Relaxed structures: Tb2BiO2

Biaxial strain was applied to Tb2BiO2 in the (100) plane. Positive strain is tensile. Indices refer to the conventional cell of the ordered crystal (I4/mmm). The atoms and the rest of the lattice relaxed, so that the only stress is the imposed one.

Tb2BiO2 (I4/mmm), spin-polarized, relaxed in PBE (VASP):
{"group": "I4/mmm", "cell": {"a": 3.924, "c": 13.652}, "sites": [["Bi", "2a", 0, 0, 0], ["O", "4d", 0, 0.5, 0.25], ["Tb", "4e", 0, 0, 0.3317]]}

Tb2BiO2 (I4/mmm), -3% biaxial strain in the (100) plane, spin-polarized, relaxed in PBE (VASP):
{"group": "Immm", "cell": {"a": 3.806, "b": 4.015, "c": 13.242}, "sites": [["Bi", "2a", 0, 0, 0], ["O", "4j", 0, 0.5, 0.2534], ["Tb", "4i", 0, 0, 0.3338]]}

Tb2BiO2 (I4/mmm), -1.5% biaxial strain in the (100) plane, spin-polarized, relaxed in PBE (VASP):
{"group": "Immm", "cell": {"a": 3.865, "b": 3.967, "c": 13.447}, "sites": [["Bi", "2a", 0, 0, 0], ["O", "4j", 0, 0.5, 0.2516], ["Tb", "4i", 0, 0, 0.3327]]}

Tb2BiO2 (I4/mmm), +1.5% biaxial strain in the (100) plane, spin-polarized, relaxed in PBE (VASP):
{"group": "Immm", "cell": {"a": 3.882, "b": 3.982, "c": 13.856}, "sites": [["Bi", "2a", 0, 0, 0], ["O", "4j", 0, 0.5, 0.2515], ["Tb", "4i", 0, 0, 0.3306]]}

Tb2BiO2 (I4/mmm), +3% biaxial strain in the (100) plane, spin-polarized, relaxed in PBE (VASP):
{"group": "Immm", "cell": {"a": 3.844, "b": 4.041, "c": 14.061}, "sites": [["Bi", "2a", 0, 0, 0], ["O", "4j", 0, 0.5, 0.2529], ["Tb", "4i", 0, 0, 0.3295]]}

Tb2BiO2 (I4/mmm), +3% biaxial strain in the (100) plane, other dimensions held, spin-polarized, relaxed in PBE (VASP):
{"group": "Immm", "cell": {"a": 3.924, "b": 4.041, "c": 14.061}, "sites": [["Bi", "2a", 0, 0, 0], ["O", "4j", 0, 0.5, 0.2516], ["Tb", "4i", 0, 0, 0.3283]]}
